Relaxed structures: NbS2

In NbS2, every S atom was replaced by O or Se. Each began in the structure of NbS2, and the atoms and the lattice relaxed within its symmetry.

NbO2 (R-3m), unstable to distortion according to a learned potential, relaxed in PBE+D3(BJ) (VASP):
{"group": "R-3m", "cell": {"a": 3.11, "c": 12.633}, "sites": [["Nb", "3a", 0, 0, 0], ["O", "6c", 0, 0, 0.2517]]}

NbO2 (R-3m), unstable to distortion according to a learned potential, relaxed in r2SCAN+rVV10 (VASP):
{"group": "R-3m", "cell": {"a": 3.141, "c": 12.119}, "sites": [["Nb", "3a", 0, 0, 0], ["O", "6c", 0, 0, 0.2514]]}

NbO2 (R-3m), unstable to distortion according to a learned potential, relaxed in rev-vdW-DF2 (CP2K):
{"group": "R-3m", "cell": {"a": 3.14, "c": 12.527}, "sites": [["Nb", "3a", 0, 0, 0], ["O", "6c", 0, 0, 0.2516]]}

NbSe2 (R-3m), relaxed in r2SCAN+rVV10 (VASP):
{"group": "R-3m", "cell": {"a": 3.485, "c": 19.361}, "sites": [["Nb", "3a", 0, 0, 0], ["Se", "6c", 0, 0, 0.248]]}

NbSe2 (R-3m), relaxed in rev-vdW-DF2 (CP2K):
{"group": "R-3m", "cell": {"a": 3.467, "c": 19.482}, "sites": [["Nb", "3a", 0, 0, 0], ["Se", "6c", 0, 0, 0.2465]]}

NbSe2 (R-3m), held on the lattice of NbS2, relaxed in PBE+D3(BJ) (VASP):
{"group": "R-3m", "cell": {"a": 3.32, "c": 17.819}, "sites": [["Nb", "3a", 0, 0, 0], ["Se", "6c", 0, 0, 0.2381]]}

NbSe2 (R-3m), held on the lattice of NbS2, relaxed in r2SCAN+rVV10 (VASP):
{"group": "R-3m", "cell": {"a": 3.374, "c": 18.204}, "sites": [["Nb", "3a", 0, 0, 0], ["Se", "6c", 0, 0, 0.2414]]}

NbSe2 (R-3m), held on the lattice of NbS2, relaxed in rev-vdW-DF2 (CP2K):
{"group": "R-3m", "cell": {"a": 3.359, "c": 18.186}, "sites": [["Nb", "3a", 0, 0, 0], ["Se", "6c", 0, 0, 0.2395]]}
